Computed properties of Fe4Pt5 (I4/mmm)

This crystal was built from Fe4Pd5 (I4/mmm) by replacing Pd by Pt.

How was it computed?
r2SCAN: meta-GGA DFT (our DFT code), gave the structure
HSE06: hybrid DFT (our DFT code), at the r2SCAN geometry
PBEsol: plane-wave DFT (our DFT code), relaxed for itself
MACE-MPA-0: machine-learned potential, relaxed for itself

Computing times, on virtual CPUs of a shared AMD EPYC server
Method | k-points | One run
r2SCAN (our DFT code) | 10×10×10 | 1.7 min on 2 CPUs
r2SCAN (VASP) | 10×10×10 | not given
PBEsol (our DFT code) | 10×10×10 | 70 s on 2 CPUs
MS1 (VASP) | 10×10×10 | not given
r2SCAN+rVV10 (our DFT code) | 10×10×10 | 72 s on 2 CPUs
HSE06 (our DFT code) | 10×10×10 | 2.1 min on 16 CPUs
HISS (our DFT code) | 10×10×10 | 2.2 min on 16 CPUs
MACE-MPA-0 | n/a | under 1 s on 1 CPU
PBEsol+DMFT (w2dynamics) | 10×10×10 | not given
One run is the wall time to compute the 9-atom cell from scratch, at fixed geometry with those k-points, plus any analysis of its bands, orbitals and charges, which differs between methods. DMFT's k-points and times are for primitive cells, which can have fewer atoms, and one run covers its bands and all the iterations of its loop.

r2SCAN tends to overstate a metal's moments. HSE06 tends to make a metal's bands too wide and its moments too large, so a GGA is often nearer to measurement. The density of states is a broadened average over interpolated bands, and can be 20% or more from the value at the Fermi level itself. Bulk Fe4Pt5 was computed with parallel spins. At its relaxed geometry under PBEsol, the lower of two antiparallel starts ends within 15 meV per magnetic atom, so the true order is left open. A review of the runs doubts the formation energy from r2SCAN (our DFT code), as the cell's symmetry or starting geometry may have kept it from a lower structure.

Where are the atoms?
Tetragonal, I4/mmm (No. 139), with a = 8.019 Å, c = 3.976 Å
Fe 8i (0, 0.335, 0)
Pt 2a (0, 0, 0), 8h (0.329, 0.329, 0)

What does the calculation predict?
Property | r2SCAN | HSE06 | PBEsol | MACE-MPA-0
Formation energy (eV/atom) | −0.250 | n/a | −0.131 | −0.173
Spin moment per atom (μB) | 1.66 | 1.78 | 1.42 | n/a
Volume per atom (Å³) | 14.20 | n/a | 13.65 | 14.36
Bulk modulus (GPa) | n/a | n/a | n/a | 209
Density of states within 0.4 eV of E_F (states/eV per atom) | 0.78 | 0.30 | 0.99 | n/a

It has no band gap in r2SCAN, and the states at the Fermi level are mainly Fe d and Pt d. It has none in HSE06 or HISS either. Dynamical mean-field theory (PBEsol+DMFT in w2dynamics; U = 6.6 eV and J = 0.82 eV on Fe d) describes the paramagnet at 600 K. Such results depend on U and J. The paramagnet is a bad metal, in which d electrons of Fe scatter too strongly to form quasiparticles, so it has no mass enhancement. It has unscreened d moments of up to 2.7 μB.

What is known of its stability?
At 0 K, MACE-MPA-0 finds no imaginary vibration in a supercell of 72 atoms.